Relaxed structures: Nb2WMo3

One point defect at a time was put into Nb2WMo3: W vacancy; Nb-on-W antisite. The perfect cell has 36 atoms. Its lattice was held, and the atoms relaxed.

Nb2WMo3 (Cmmm), relaxed in r2SCAN:
{"group": "Cmmm", "cell": {"a": 4.525, "b": 13.565, "c": 6.396}, "sites": [["Mo", "4l", 0, 0.5, 0.2532], ["Mo", "8n", 0, 0.1678, 0.2538], ["Nb", "2a", 0, 0, 0], ["Nb", "2d", 0, 0, 0.5], ["Nb", "4i", 0, 0.3332, 0], ["W", "4j", 0, 0.3328, 0.5]]}

Nb2WMo3 (Cmmm), relaxed in PBEsol:
{"group": "Cmmm", "cell": {"a": 4.494, "b": 13.473, "c": 6.349}, "sites": [["Mo", "4l", 0, 0.5, 0.2529], ["Mo", "8n", 0, 0.1677, 0.2533], ["Nb", "2a", 0, 0, 0], ["Nb", "2d", 0, 0, 0.5], ["Nb", "4i", 0, 0.3332, 0], ["W", "4j", 0, 0.3328, 0.5]]}

A neutral W vacancy in Nb2WMo3 (Cmmm), 36-atom cell, relaxed in r2SCAN:
35
Lattice="4.5251 0 -6.3962 -2.2625 -6.7827 -6.3962 -2.2625 6.7827 -6.3962" pbc="T T T"
Nb -0.002 -0.001 -15.984
Mo 0.01 -2.286 -14.424
Mo -2.263 -0.003 -14.403
Mo 0.006 2.279 -14.417
Nb 0 -4.512 -12.792
Nb -2.263 -2.26 -12.764
Nb -4.517 -0.008 -12.774
Nb 0 -0.01 -12.792
Nb 2.269 2.271 -12.768
Nb 0 4.519 -12.792
Mo 2.267 -4.507 -11.186
Mo -0.01 -2.286 -11.16
Mo -2.265 -0.004 -11.163
Mo 2.263 -0.003 -11.182
Mo -0.006 2.279 -11.168
Mo 2.273 4.498 -11.136
W 0.009 -4.514 -9.603
W 2.254 -2.27 -9.611
Nb 0.002 -0.001 -9.601
W -2.263 2.263 -9.594
W 2.253 2.269 -9.585
W 0.008 4.513 -9.577
Mo -2.261 -4.479 -8.055
Mo -0.011 -2.285 -8.053
Mo -2.26 -0.004 -8.026
Mo 2.263 -0.005 -8.014
Mo -0.005 2.276 -8.003
Mo -2.261 4.506 -8.015
Nb -0.006 -4.512 -6.42
Nb -2.262 -2.26 -6.425
Nb -0.008 -0.008 -6.415
Mo -0.002 -2.276 -4.778
Mo 2.262 -0.005 -4.778
Mo -0.002 2.304 -4.738
Nb 0 0.009 -3.198

A neutral W vacancy in Nb2WMo3 (Cmmm), 36-atom cell, relaxed in PBEsol:
35
Lattice="4.4942 0 -6.3492 -2.2471 -6.7365 -6.3492 -2.2471 6.7365 -6.3492" pbc="T T T"
Nb 0 -0.003 -15.868
Mo 0.013 -2.268 -14.316
Mo -2.247 -0.003 -14.297
Mo 0.006 2.26 -14.307
Nb 0 -4.482 -12.698
Nb -2.247 -2.245 -12.671
Nb -4.487 -0.005 -12.683
Nb 0 -0.01 -12.698
Nb 2.253 2.254 -12.677
Nb 0 4.489 -12.698
Mo 2.251 -4.477 -11.105
Mo -0.013 -2.268 -11.081
Mo -2.249 -0.005 -11.085
Mo 2.247 -0.003 -11.1
Mo -0.006 2.26 -11.089
Mo 2.257 4.47 -11.062
W 0.007 -4.483 -9.531
W 2.239 -2.254 -9.537
Nb 0 -0.003 -9.529
W -2.247 2.246 -9.524
W 2.24 2.254 -9.517
W 0.008 4.482 -9.51
Mo -2.245 -4.45 -7.99
Mo -0.01 -2.266 -7.986
Mo -2.245 -0.005 -7.963
Mo 2.248 -0.004 -7.952
Mo -2.245 4.478 -7.954
Mo -0.004 2.259 -7.943
Nb -0.006 -4.483 -6.37
Nb -2.247 -2.245 -6.377
Nb -0.008 -0.005 -6.364
Mo -0.002 -2.259 -4.745
Mo 2.246 -0.004 -4.746
Mo -0.002 2.287 -4.709
Nb 0 0.01 -3.175

A neutral Nb-on-W antisite in Nb2WMo3 (Cmmm), 36-atom cell, relaxed in r2SCAN:
36
Lattice="4.5251 0 -6.3962 -2.2625 -6.7827 -6.3962 -2.2625 6.7827 -6.3962" pbc="T T T"
Nb -0.005 0.005 -15.994
Mo -0.016 -2.278 -14.409
Mo -2.263 0 -14.417
Mo 0.001 2.276 -14.413
Nb 2.262 -2.263 -12.781
Nb 0 0 -12.792
Nb -2.262 2.262 -12.789
Nb 0 4.519 -12.792
Mo 2.263 -4.506 -11.165
Mo 0.016 -2.278 -11.175
Mo -2.262 0.018 -11.186
Mo 2.263 0 -11.168
Mo -0.001 2.276 -11.172
Mo 2.246 4.505 -11.183
W 0.005 -4.518 -9.592
Nb -2.263 -2.271 -9.594
W 2.264 -2.269 -9.59
Nb 0.005 0.005 -9.591
W -2.263 2.27 -9.594
W 2.257 2.264 -9.597
W -0.001 4.514 -9.599
Mo -2.263 -4.522 -8.009
Mo 0.017 -2.278 -8.005
Mo -2.263 0.018 -8.003
Mo 2.263 0 -8.013
Mo -0.001 2.277 -8.024
Mo -2.264 4.506 -8.025
Nb 0 0.001 -6.392
Nb -2.263 2.262 -6.4
Nb 2.263 2.262 -6.396
Nb 0 4.52 -6.408
Mo 0.001 -2.277 -4.767
Mo 2.262 0 -4.779
Mo 0.001 2.261 -4.784
Nb 0 -0.001 -3.198
Nb 0 0.001 -0.004

A neutral Nb-on-W antisite in Nb2WMo3 (Cmmm), 36-atom cell, relaxed in PBEsol:
36
Lattice="4.4942 0 -6.3492 -2.2471 -6.7365 -6.3492 -2.2471 6.7365 -6.3492" pbc="T T T"
Nb -0.005 0.005 -15.876
Mo -0.014 -2.26 -14.301
Mo -2.248 0 -14.308
Mo 0.001 2.259 -14.304
Nb 2.247 -2.247 -12.687
Nb 0 0 -12.698
Nb 0 4.489 -12.698
Mo 2.248 -4.477 -11.087
Mo 0.014 -2.26 -11.096
Mo -2.246 0.016 -11.104
Mo 2.248 0 -11.089
Mo -0.001 2.259 -11.093
Mo 2.233 4.476 -11.103
W 0.005 -4.488 -9.521
Nb -2.247 -2.255 -9.524
W 2.248 -2.253 -9.52
Nb 0.005 0.005 -9.521
W 2.242 2.249 -9.526
W -2.247 2.254 -9.524
W -0.001 4.484 -9.528
Mo 2.248 0 -7.952
Mo -0.001 2.259 -7.961
Mo -2.248 4.477 -7.962
Mo -2.248 -4.491 -7.948
Mo 0.014 -2.26 -7.945
Mo -2.248 0.016 -7.943
Nb -2.247 2.247 -6.352
Nb 0 4.49 -6.36
Nb 0 -4.49 -6.346
Nb 0 0.001 -6.346
Nb 2.247 2.247 -6.349
Mo 0.001 2.246 -4.75
Mo 0.001 -2.259 -4.736
Mo 2.246 0 -4.746
Nb 0 -0.001 -3.175
Nb 0 0.001 -0.003
